Computed properties of RuCu (R-3m)

RuCu was built from CoCu (Cmmm; itself made from Pd by substitution) by replacing Co by Ru, then relaxing it anew from the CuPt type structure.

Method
We optimised the atoms and lattice with plane-wave PBEsol in VASP, keeping the symmetry. For comparison we relaxed it with the machine-learned potential PET-OMAD-S.

Computing times, on virtual CPUs of a shared server
Method | k-points | One run
PBEsol (VASP) | 15×15×15 | 72 s on 1 CPU
MS2 (VASP) | 15×15×15 | 3.2 min on 4 CPUs
PET-OMAD-S | n/a | under 1 s on 1 CPU
One run is the wall time to compute the 2-atom cell from scratch, at fixed geometry with those k-points, plus any analysis of its bands, orbitals and charges, which differs between methods.

The density of states is a broadened average over interpolated bands, and can be 20% or more from the value at the Fermi level itself. The Fermi velocity is from interpolated bands, which at times puts it 10 to 20% too low.

Properties
Property | Method and value
Formation energy (eV/atom) | PBEsol gives 0.308, PET-OMAD-S gives 0.303
Volume per atom (Å³) | PBEsol gives 12.58, PET-OMAD-S gives 12.62
Bulk modulus (GPa) | PET-OMAD-S gives 225
Density of states at E_F (states/eV per atom) | PBEsol gives 1.11
Highest phonon at Γ (cm⁻¹) | PBEsol gives 273, PET-OMAD-S gives 258
Mean Fermi velocity (10⁵ m/s) | PBEsol gives 4.0

It has no band gap in PBEsol, and the states at the Fermi level are mainly Ru d.

Stability
At 0 K, PBEsol finds no imaginary vibration at the zone centre. In PBEsol it is unstable against its elements.

Structure
The crystal is trigonal, R-3m (No. 166, hexagonal axes), with a = 2.611 Å, c = 12.791 Å. Its sites are Cu 3a (0, 0, 0); Ru 3b (0, 0, 1/2).